Monoclinic Y4Bi2NbSbS14 from first principles

Y4Bi2NbSbS14 was modelled from Y2BiTaO7 (Imma; itself made from Tb2Ti2O7 by substitution) by replacing Ta by Sb, then replacing 50% of the Sb by Nb in an ordered pattern, then replacing O by S.

PBE: plane-wave DFT (VASP), gave the structure
SevenNet-0: machine-learned potential, relaxed for itself

Computing times, on virtual CPUs of a shared server
Method | k-points | One run
PBE (VASP) | 3×3×3 | 4.2 min on 8 CPUs
SevenNet-0 | n/a | under 1 s on 1 CPU
One run is the wall time to compute the 22-atom cell from scratch, at fixed geometry with those k-points, plus any analysis of its bands, orbitals and charges, which differs between methods.

A machine-learned potential finds that this structure, once disturbed, distorts and gains at least 20 meV per atom. The formation energy's elemental references include the S8 molecule.

The crystal is monoclinic, C2/m (No. 12), with a = 15.887 Å, b = 8.953 Å, c = 9.336 Å, β = 125.2°. Its sites are S 4i (0.8657, 0, 0.116), 4i (0.5467, 0, 0.304), 4i (0.1235, 0, 0.373), 8j (0.1282, 0.288, 0.117), 8j (0.3709, 0.205, 0.356); Y 4e (1/4, 1/4, 0), 2a (0, 0, 0), 2c (0, 0, 1/2); Nb 2d (0, 1/2, 1/2); Sb 2b (0, 1/2, 0); Bi 4f (1/4, 1/4, 1/2). Nb has 6 S at 2.34 to 2.49 Å; Bi has 8 S at 2.78 to 3.46 Å; Sb has 6 S at 2.48 to 2.52 Å.

Formation energy (eV/atom): PBE gives −1.014, SevenNet-0 gives −1.064
Volume per atom (Å³): PBE gives 24.66, SevenNet-0 gives 24.49
Bulk modulus (GPa): SevenNet-0 gives 64

It has no band gap in PBE.

At 0 K, SevenNet-0 finds it unstable, with imaginary vibration at the zone centre (down to 71i cm⁻¹).